Relaxed structures: AlPbO3

A uniaxial stress strained AlPbO3 along [11-20]. Positive strain is tensile. Indices refer to the conventional cell of the ordered crystal (P-31m). The atoms and the rest of the lattice relaxed, so that the only stress is the imposed one.

AlPbO3 (P-31m), relaxed in HSE06:
{"group": "P-31m", "cell": {"a": 5.042, "c": 6.68}, "sites": [["Al", "2c", "1/3", "2/3", 0], ["O", "6k", 0, 0.3728, 0.1551], ["Pb", "2e", 0, 0, 0.2832]]}

AlPbO3 (P-31m), -1% uniaxial strain along [11-20], relaxed in HSE06:
{"group": "C2/m", "cell": {"a": 4.991, "b": 8.76, "c": 6.693, "beta": 90.43}, "sites": [["Al", "4g", 0, 0.3335, 0], ["O", "4i", 0.126, 0.5, 0.8451], ["O", "8j", 0.1851, 0.1866, 0.8446], ["Pb", "4i", 0.0002, 0, 0.2839]]}

AlPbO3 (P-31m), -1% uniaxial strain along [11-20], relaxed in PBEsol:
{"group": "C2/m", "cell": {"a": 5.025, "b": 8.819, "c": 6.729, "beta": 90.47}, "sites": [["Al", "4g", 0, 0.3335, 0], ["O", "4i", 0.1217, 0.5, 0.8455], ["O", "8j", 0.1869, 0.1887, 0.8449], ["Pb", "4i", 0.0004, 0, 0.2813]]}

AlPbO3 (P-31m), -1% uniaxial strain along [11-20], relaxed in r2SCAN:
{"group": "C2/m", "cell": {"a": 5.007, "b": 8.787, "c": 6.752, "beta": 90.48}, "sites": [["Al", "4g", 0, 0.3334, 0], ["O", "4i", 0.1234, 0.5, 0.8467], ["O", "8j", 0.1861, 0.1879, 0.8461], ["Pb", "4i", 0.0005, 0, 0.2825]]}

AlPbO3 (P-31m), -0.5% uniaxial strain along [11-20], relaxed in HSE06:
{"group": "C2/m", "cell": {"a": 5.016, "b": 8.746, "c": 6.685, "beta": 90.21}, "sites": [["Al", "4g", 0, 0.3334, 0], ["O", "4i", 0.1266, 0.5, 0.845], ["O", "8j", 0.1858, 0.1865, 0.8448], ["Pb", "4i", 0.0001, 0, 0.2836]]}

AlPbO3 (P-31m), -0.5% uniaxial strain along [11-20], relaxed in PBEsol:
{"group": "C2/m", "cell": {"a": 5.05, "b": 8.805, "c": 6.722, "beta": 90.23}, "sites": [["Al", "4g", 0, 0.3334, 0], ["O", "4i", 0.1224, 0.5, 0.8454], ["O", "8j", 0.1877, 0.1886, 0.8451], ["Pb", "4i", 0.0001, 0, 0.2809]]}

AlPbO3 (P-31m), -0.5% uniaxial strain along [11-20], relaxed in r2SCAN:
{"group": "C2/m", "cell": {"a": 5.032, "b": 8.773, "c": 6.745, "beta": 90.23}, "sites": [["Al", "4g", 0, 0.3334, 0], ["O", "4i", 0.1241, 0.5, 0.8466], ["O", "8j", 0.1869, 0.1878, 0.8463], ["Pb", "4i", 0.0002, 0, 0.2822]]}

AlPbO3 (P-31m), +0.5% uniaxial strain along [11-20], relaxed in HSE06:
{"group": "C2/m", "cell": {"a": 5.067, "b": 8.719, "c": 6.671, "beta": 90.2}, "sites": [["Al", "4g", 0, 0.3333, 0], ["O", "4i", 0.1278, 0.5, 0.1552], ["O", "8j", 0.1869, 0.1863, 0.155], ["Pb", "4i", 0, 0, 0.2829]]}

AlPbO3 (P-31m), +0.5% uniaxial strain along [11-20], relaxed in PBEsol:
{"group": "C2/m", "cell": {"a": 5.101, "b": 8.777, "c": 6.708, "beta": 90.22}, "sites": [["Al", "4g", 0, 0.3333, 0], ["O", "4i", 0.1236, 0.5, 0.1548], ["O", "8j", 0.1891, 0.1883, 0.1545], ["Pb", "4i", 0.0001, 0, 0.2802]]}

AlPbO3 (P-31m), +0.5% uniaxial strain along [11-20], relaxed in r2SCAN:
{"group": "C2/m", "cell": {"a": 5.083, "b": 8.747, "c": 6.731, "beta": 90.22}, "sites": [["Al", "4g", 0, 0.3333, 0], ["O", "4i", 0.1253, 0.5, 0.1537], ["O", "8j", 0.1883, 0.1875, 0.1534], ["Pb", "4i", 0.0001, 0, 0.2815]]}

AlPbO3 (P-31m), +1% uniaxial strain along [11-20], relaxed in HSE06:
{"group": "C2/m", "cell": {"a": 5.092, "b": 8.706, "c": 6.664, "beta": 90.4}, "sites": [["Al", "4g", 0, 0.3332, 0], ["O", "4i", 0.1283, 0.5, 0.1554], ["O", "8j", 0.1874, 0.1861, 0.1548], ["Pb", "4i", 0, 0, 0.2826]]}

AlPbO3 (P-31m), +1% uniaxial strain along [11-20], relaxed in PBEsol:
{"group": "C2/m", "cell": {"a": 5.126, "b": 8.764, "c": 6.701, "beta": 90.43}, "sites": [["Al", "4g", 0, 0.3332, 0], ["O", "4i", 0.1241, 0.5, 0.155], ["O", "8j", 0.1897, 0.1882, 0.1543], ["Pb", "4i", 0.0001, 0, 0.2799]]}

AlPbO3 (P-31m), +1% uniaxial strain along [11-20], relaxed in r2SCAN:
{"group": "C2/m", "cell": {"a": 5.108, "b": 8.734, "c": 6.724, "beta": 90.42}, "sites": [["Al", "4g", 0, 0.3332, 0], ["O", "4i", 0.1257, 0.5, 0.1538], ["O", "8j", 0.1888, 0.1874, 0.1532], ["Pb", "4i", 0.0001, 0, 0.2812]]}

AlPbO3 (P-31m), +1% uniaxial strain along [11-20], other dimensions held, relaxed in HSE06:
{"group": "C2/m", "cell": {"a": 5.092, "b": 8.733, "c": 6.678, "beta": 90.0}, "sites": [["Al", "4g", 0, 0.3332, 0], ["O", "4i", 0.1273, 0.5, 0.1549], ["O", "8j", 0.186, 0.1861, 0.1544], ["Pb", "4i", 0.0018, 0, 0.7178]]}

AlPbO3 (P-31m), +1% uniaxial strain along [11-20], other dimensions held, relaxed in PBEsol:
{"group": "C2/m", "cell": {"a": 5.126, "b": 8.791, "c": 6.715, "beta": 90.0}, "sites": [["Al", "4g", 0, 0.3332, 0], ["O", "4i", 0.123, 0.5, 0.1545], ["O", "8j", 0.1881, 0.1881, 0.1539], ["Pb", "4i", 0.0019, 0, 0.7207]]}

AlPbO3 (P-31m), +1% uniaxial strain along [11-20], other dimensions held, relaxed in r2SCAN:
{"group": "C2/m", "cell": {"a": 5.108, "b": 8.76, "c": 6.738, "beta": 90.0}, "sites": [["Al", "4g", 0, 0.3332, 0], ["O", "4i", 0.1246, 0.5, 0.1534], ["O", "8j", 0.1873, 0.1873, 0.1528], ["Pb", "4i", 0.0019, 0, 0.7194]]}
